Relaxed structures: AgCdVO4

In AgCdVO4, one Ag atom in 4 was replaced by Mg or Cu. All runs used one cell of 28 atoms, in which the atoms and the lattice relaxed.

AgCdVO4 (Pnma), relaxed in PBE (VASP):
{"group": "Pnma", "cell": {"a": 10.017, "b": 7.064, "c": 5.524}, "sites": [["Ag", "4c", 0.153, 0.25, 0.4986], ["Cd", "4a", 0, 0, 0], ["O", "4c", 0.1264, 0.75, 0.2092], ["O", "4c", 0.1447, 0.25, 0.0602], ["O", "8d", 0.1172, 0.5535, 0.6543], ["V", "4c", 0.1786, 0.75, 0.5125]]}

Mg substituting for Ag in AgCdVO4 (Pnma), 1 in 4, spin-polarized, relaxed in PBE (VASP):
28
Lattice="-0.0075 0 -5.4696 0 -6.9326 0 -10.1767 0 -0.014" pbc="T T T"
Ag -6.695 -5.199 -5.456
V -3.312 -5.199 -5.456
Mg -3.484 -1.733 -5.38
O -1.554 -5.199 -5.2
O -3.882 -6.716 -4.75
O -3.882 -3.683 -4.75
O -1.695 -1.733 -4.398
O -6.209 -1.733 -3.904
O -8.986 -6.585 -3.583
O -8.986 -3.814 -3.583
O -6.579 -5.199 -3.076
Cd -5.067 -6.921 -2.761
V -8.351 -5.199 -2.805
Ag -1.538 -5.199 -2.823
Cd -5.067 -3.478 -2.761
Ag -8.553 -1.733 -2.71
V -1.883 -1.733 -2.627
O -3.581 -1.733 -1.971
O -1.151 -3.104 -1.935
O -1.151 -0.362 -1.935
O -3.773 -5.199 -1.678
O -8.878 -5.199 -1.127
O -6.287 -3.098 -0.869
O -6.287 -0.368 -0.869
O -8.687 -1.733 -0.262
V -6.905 -1.733 -0.061
Cd -10.166 -6.917 -0.027
Cd -10.166 -3.482 -0.027

Cu substituting for Ag in AgCdVO4 (Pnma), 1 in 4, relaxed in PBE (VASP):
28
Lattice="0.0246 0 -5.4527 0 -7.024 0 -10.0558 0 0.0451" pbc="T T T"
Ag -6.514 -5.268 -5.413
V -3.23 -5.268 -5.351
O -1.446 -5.268 -5.147
O -3.8 -6.694 -4.592
O -3.8 -3.842 -4.592
O -1.542 -1.756 -4.392
O -6.25 -1.756 -3.795
O -8.857 -6.657 -3.549
O -8.857 -3.879 -3.549
O -6.476 -5.268 -3.012
V -8.243 -5.268 -2.767
Ag -1.579 -5.268 -2.742
Cd -5.008 -3.5 -2.687
Ag -8.474 -1.756 -2.666
Cd -5.008 -0.012 -2.687
V -1.851 -1.756 -2.647
O -1.113 -3.138 -1.974
O -3.569 -1.756 -2.047
O -1.113 -0.374 -1.974
O -3.78 -5.268 -1.576
O -8.786 -5.268 -1.099
O -6.255 -3.136 -0.803
O -6.255 -0.376 -0.803
O -8.638 -1.756 -0.241
Cu -3.107 -1.756 -0.117
Cd -0.003 -7.003 -0.035
Cd -0.003 -3.533 -0.035
V -6.85 -1.756 -0.006
